Computed properties of Li4YTaO6 (C2)

The starting structure is that of Li2ZrO3 (C2/c), with Zr replaced by equal parts of Y and Ta in one ordered arrangement.

How was it computed?
The geometry is from PBEsol (VASP, 520 eV cutoff) under symmetry constraints. Single-point runs followed with G0W0@PBE (VASP). Values from the machine-learned potential SevenNet-0 follow a separate relaxation.

Computing times, on virtual CPUs of a shared server
Method | k-points | One run
PBEsol (VASP) | 6×6×6 | not given
r2SCAN (VASP) | 6×6×6 | not given
PBE0@PBE (GPAW) | 4×4×3 | 3.7 min on 8 CPUs
G0W0@PBE (VASP) | 3×3×3 | not given
SevenNet-0 | n/a | under 1 s on 1 CPU
One run is the wall time to compute the 12-atom cell from scratch, at fixed geometry with those k-points, plus any analysis of its bands, orbitals and charges, which differs between methods.

The G0W0@PBE k-mesh misses a band edge, which was reached by a step of 0.38 eV along the PBEsol bands.

Where are the atoms?
data_Li4YTaO6
_symmetry_space_group_name_H-M 'C2'
_symmetry_Int_Tables_number 5
_cell_length_a 5.284
_cell_length_b 9.162
_cell_length_c 5.369
_cell_angle_alpha 90
_cell_angle_beta 110.72
_cell_angle_gamma 90
loop_
_atom_site_label
_atom_site_fract_x
_atom_site_fract_y
_atom_site_fract_z
Li1 0 0.2609 0
Li2 0 0.7579 0.5
Li3 0 0.5746 0
Li4 0 0.4242 0.5
O1 0.234 0.7593 0.2387
O2 0.2357 0.065 0.2354
O3 0.2716 0.4144 0.2279
Y1 0 0.0952 0.5
Ta1 0 0.9096 0

What is known of its stability?
At 0 K, PBEsol finds no imaginary vibration at the zone centre, though SevenNet-0 finds it unstable against strain.

What does the calculation predict?
Property | Method and value
Band gap (eV) | PBEsol gives 3.96, G0W0@PBE gives 5.92
Formation energy (eV/atom) | PBEsol gives −2.723, SevenNet-0 gives −2.660
Volume per atom (Å³) | PBEsol gives 10.13, SevenNet-0 gives 10.53
Bulk modulus (GPa) | PBEsol gives 106

In PBEsol the gap is direct; the valence edge is mainly O p; the conduction edge is mainly Ta d and Y d.